Relaxed structures: BaCuSbF

Films of BaCuSbF with (100) faces were cut to different thicknesses. Each has the bulk's composition, and bare surfaces. Indices refer to the conventional cell of the ordered crystal (P4/nmm). The in-plane lattice was held at the bulk's, and all atoms relaxed.

BaCuSbF (P4/nmm), relaxed in PBE (VASP):
{"group": "P4/nmm", "origin": 2, "cell": {"a": 4.5, "c": 9.199}, "sites": [["Ba", "2c", 0.25, 0.25, 0.6598], ["Cu", "2a", 0.25, 0.75, 0], ["F", "2b", 0.25, 0.75, 0.5], ["Sb", "2c", 0.25, 0.25, 0.1468]]}

The (100) surface of BaCuSbF (P4/nmm), 4.5 Å film, relaxed in PBE (VASP):
8
Lattice="4.5002 0 0 0 9.1982 0 0 0 15.2502" pbc="T T F"
Sb 0 0.725 5.894
F 2.25 5.095 6.714
Cu 2.25 9.125 6.868
Ba 0 6.267 7.075
Ba 2.25 2.932 8.175
Cu 0 0.073 8.382
F 0 4.103 8.536
Sb 2.25 8.473 9.357

The (100) surface of BaCuSbF (P4/nmm), 6.8 Å film, relaxed in PBE (VASP):
12
Lattice="4.5002 0 0 0 9.1982 0 0 0 17.5004" pbc="T T F"
Sb 0 1.017 6.195
F 2.25 4.889 6.574
Ba 0 6.058 6.566
Cu 2.25 0.109 6.792
Cu 0 0.089 8.75
Ba 2.25 3.057 8.75
F 0 4.569 8.75
Sb 2.25 7.751 8.75
Cu 2.25 0.109 10.709
F 2.25 4.889 10.926
Ba 0 6.058 10.935
Sb 0 1.017 11.305

The (100) surface of BaCuSbF (P4/nmm), 9.0 Å film, relaxed in PBE (VASP):
16
Lattice="4.5002 0 0 0 9.1982 0 0 0 19.7506" pbc="T T F"
Sb 0 0.992 5.75
F 2.25 5.192 6.633
Ba 0 6.384 6.65
Cu 2.25 0.282 6.873
Cu 0 0.157 8.186
Ba 2.25 3.225 8.48
F 0 4.694 8.71
Sb 2.25 8.145 9.128
Sb 0 1.054 10.623
F 2.25 4.504 11.041
Ba 0 5.973 11.271
Cu 2.25 9.041 11.564
Cu 0 8.916 12.878
Ba 2.25 2.814 13.1
F 0 4.006 13.118
Sb 2.25 8.207 14
